In2AsPO8 (C2)

This crystal was derived from Au2AsPO8 (C2; itself made from AuPO4 by substitution) by replacing Au by In.

How was it computed?
PBE: plane-wave DFT (VASP), gave the structure
PBE0@PBE: hybrid DFT (GPAW), at the PBE geometry
r2SCAN: meta-GGA DFT (VASP), at the PBE geometry

Computing times, on virtual CPUs of a shared server
Method | k-points | One run
PBE (VASP) | 5×5×3 | not given
r2SCAN (VASP) | 5×5×3 | not given
PBE0@PBE (GPAW) | 3×3×2 | 2.4 min on 4 CPUs
One run is the wall time to compute the 12-atom cell from scratch, at fixed geometry with those k-points, plus any analysis of its bands, orbitals and charges, which differs between methods.

A machine-learned potential finds that this structure, once disturbed, distorts and gains at least 73 meV per atom. The PBE0@PBE k-mesh misses a band edge, which was reached by a step of 0.11 eV along the PBE bands. The formation energy's elemental references include orthorhombic P.

Where are the atoms?
The crystal is monoclinic, C2 (No. 5), with a = 8.390 Å, b = 5.923 Å, c = 7.169 Å, β = 96.4°. Its sites are O 4c (0.015, 0.289, 0.806), 4c (0.014, 0.739, 0.321), 4c (0.180, 0.976, 0.016), 4c (0.161, 0.018, 0.527); P 2b (0, 0.884, 1/2); As 2a (0, 0.125, 0); In 4c (0.245, 0.724, 0.242).

What does the calculation predict?
Property | Method and value
Band gap (eV) | PBE gives 2.28, PBE0@PBE gives 4.58, r2SCAN gives 2.78
Formation energy (eV/atom) | PBE gives −1.583
Volume per atom (Å³) | PBE gives 14.75
Harmonic-mean electron mass (m_e) | PBE gives 0.462

In PBE the gap is indirect; the valence edge is mainly O p; the conduction edge is mainly In s, O p and O s. Local-orbital PBEsol in the program GPAW disagrees on the harmonic-mean electron mass, giving 0.667 m_e. Local-orbital LDA in the program SIESTA has no result, as it relaxes the parent to another structure. The machine-learned potential SevenNet-0+D3(BJ) has no result, as it relaxes the parent to another structure.